Crystal record: YGaAl3N5 (Imm2)

This crystal was built from InGaAl3N5 (Imm2; itself made from AlN by substitution) by replacing In by Y.

r2SCAN: meta-GGA DFT (our DFT code), gave the structure
HSE06: hybrid DFT (our DFT code), at the r2SCAN geometry
PBEsol: plane-wave DFT (our DFT code), relaxed for itself

Computing times, on virtual CPUs of a shared AMD EPYC server
Method | k-points | One run
r2SCAN (our DFT code) | 7×7×7 | 73 s on 1 CPU
PBEsol (our DFT code) | 7×7×7 | 44 s on 1 CPU
revTPSS (VASP) | 7×7×7 | not given
TASK (VASP) | 7×7×7 | not given
HSE06 (our DFT code) | 4×4×4 | 43 s on 1 CPU
DSH (VASP) | 4×4×4 | not given
HSE06+BSE (VASP) | 8×8×8 | not given
One run is the wall time to compute the 10-atom cell from scratch, at fixed geometry with those k-points, plus any analysis of its bands, orbitals and charges, which differs between methods. One run of DSH (VASP) leaves out the run for its permittivity. The time of a method with +BSE in its name includes its semilocal bands and screening, but not the run whose gap it borrows.

The crystal is orthorhombic (Imm2). Its primitive cell in POSCAR format:
YGaAl3N5
1.0
0 -3.2286 0
-3.2291 0 0
1.6146 -1.6143 -11.4567
N Al Ga Y
5 3 1 1
Direct
0.9351 0.5649 0.1299
0.3446 0.1554 0.3108
0.7469 0.7531 0.5063
0.1574 0.3426 0.6853
0.5661 0.9339 0.8677
0.3894 0.6106 0.2212
0.2023 0.7977 0.5954
0.612 0.388 0.7761
0.7957 0.2043 0.4085
0.0006 0.9994 0.9988

Property | r2SCAN | HSE06 | PBEsol
Band gap (eV) | 2.51 | 3.22 | 2.05
Formation energy (eV/atom) | −1.302 | n/a | −1.178
Volume per atom (Å³) | 11.94 | n/a | 11.93
Mean static permittivity | 10.2 | n/a | 10.7
Harmonic-mean electron mass (m_e) | 0.361 | n/a | 0.319
Harmonic-mean hole mass (m_e) | 1.20 | n/a | 1.20

In r2SCAN the gap is indirect; the valence edge is mainly N p. TASK in the program VASP disagrees on the harmonic-mean electron mass, giving 0.547 m_e. Local-orbital LDA in the program CP2K disagrees on the harmonic-mean electron mass, giving 0.504 m_e. Excitons were added by the Bethe-Salpeter equation (HSE06+BSE, in VASP), on r2SCAN bands moved rigidly to the gap of HSE06. In tests, such excitons' binding energies lay 10 to 90% above those of published calculations. The ions are held still. In a polar crystal their screening weakens the real binding, at times severalfold if it is well under 1 eV. The equation's k-mesh and limited bands can put its refractive index 5% off, or 10% near the absorption edge. HSE06's gap is often 1 to 3 eV too narrow in a wide-gap crystal, and about 1 eV in a thin film, which puts the excitons too low by as much, and an index up to 15% too high. In HSE06+BSE, the lowest direct exciton's binding energy is 0.35 eV and the mean refractive index at 589 nm is 2.35. The binding energy counts from the smallest direct gap, and that exciton is dark or weak.

At 0 K, r2SCAN finds no imaginary vibration at the zone centre, though PBEsol finds it unstable against strain.